Relaxed structures: TiSnTaS6

Biaxial strain was applied to a sheet of TiSnTaS6 in its plane. Positive strain is tensile. Only the atoms relaxed in the strained cells.

A sheet of TiSnTaS6, relaxed in r2SCAN (VASP):
9
Lattice="6.2214 0 0 -3.1107 5.3879 0 0 0 15.8559" pbc="T T F"
S -1.057 1.884 6.521
S 2.008 3.53 6.521
S -0.951 5.362 6.521
Ta 3.111 1.796 7.765
Sn 0 0 8.005
Ti 0 3.592 8.034
S 4.013 0.022 9.335
S 1.123 1.901 9.335
S 4.196 3.465 9.335

A sheet of TiSnTaS6, relaxed in PBEsol (VASP):
9
Lattice="6.1508 0 0 -3.0754 5.3268 0 0 0 15.8559" pbc="T T F"
S -1.033 1.872 6.511
S 1.971 3.496 6.511
S -0.938 5.286 6.511
Ta 3.075 1.776 7.743
Sn 0 0 8.022
Ti 0 3.551 8.043
S 3.945 0.028 9.345
S 1.127 1.897 9.345
S 4.154 3.402 9.345

A sheet of TiSnTaS6, +1.2% biaxial strain in its plane, relaxed in r2SCAN (VASP):
9
Lattice="6.2963 0 0 -3.1481 5.4527 0 0 0 15.8559" pbc="T T F"
S -1.076 1.912 6.538
S 2.03 3.565 6.538
S -0.954 5.428 6.538
Ta 3.148 1.818 7.744
Sn 0 0 8.004
Ti 0 3.635 8.06
S 4.059 0.025 9.317
S 1.14 1.925 9.317
S 4.245 3.503 9.317

A sheet of TiSnTaS6, +1.2% biaxial strain in its plane, relaxed in PBEsol (VASP):
9
Lattice="6.2248 0 0 -3.1124 5.3908 0 0 0 15.8559" pbc="T T F"
S -1.051 1.901 6.529
S 1.991 3.53 6.529
S -0.941 5.35 6.529
Ta 3.112 1.797 7.724
Sn 0 0 8.019
Ti 0 3.594 8.068
S 3.992 0.032 9.326
S 1.144 1.918 9.326
S 4.201 3.441 9.326

A sheet of TiSnTaS6, +2.4% biaxial strain in its plane, relaxed in r2SCAN (VASP):
9
Lattice="6.3709 0 0 -3.1855 5.5174 0 0 0 15.8559" pbc="T T F"
S -1.096 1.939 6.555
S 2.055 3.599 6.555
S -0.958 5.497 6.555
Ta 3.185 1.839 7.727
Sn 0 0 8.004
Ti 0 3.678 8.079
S 4.105 0.025 9.299
S 1.155 1.95 9.299
S 4.296 3.542 9.299

A sheet of TiSnTaS6, +2.4% biaxial strain in its plane, relaxed in PBEsol (VASP):
9
Lattice="6.2986 0 0 -3.1493 5.4547 0 0 0 15.8559" pbc="T T F"
S -1.07 1.929 6.547
S 2.014 3.563 6.547
S -0.943 5.417 6.547
Ta 3.149 1.818 7.71
Sn 0 0 8.014
Ti 0 3.636 8.088
S 4.039 0.034 9.307
S 1.159 1.94 9.307
S 4.25 3.481 9.307

A sheet of TiSnTaS6, +3.6% biaxial strain in its plane, relaxed in r2SCAN (VASP):
9
Lattice="6.4456 0 0 -3.2228 5.5821 0 0 0 15.8559" pbc="T T F"
S -1.118 1.964 6.571
S 2.081 3.632 6.571
S -0.963 5.569 6.571
Ta 3.223 1.861 7.712
Sn 0 0 8.006
Ti 0 3.721 8.095
S 4.151 0.024 9.282
S 1.168 1.976 9.282
S 4.35 3.583 9.282

A sheet of TiSnTaS6, +3.6% biaxial strain in its plane, relaxed in PBEsol (VASP):
9
Lattice="6.3724 0 0 -3.1862 5.5187 0 0 0 15.8559" pbc="T T F"
S -1.092 1.956 6.565
S 2.038 3.595 6.565
S -0.947 5.486 6.565
Ta 3.186 1.84 7.698
Sn 0 0 8.01
Ti 0 3.679 8.108
S 4.087 0.033 9.288
S 1.172 1.963 9.288
S 4.3 3.522 9.288
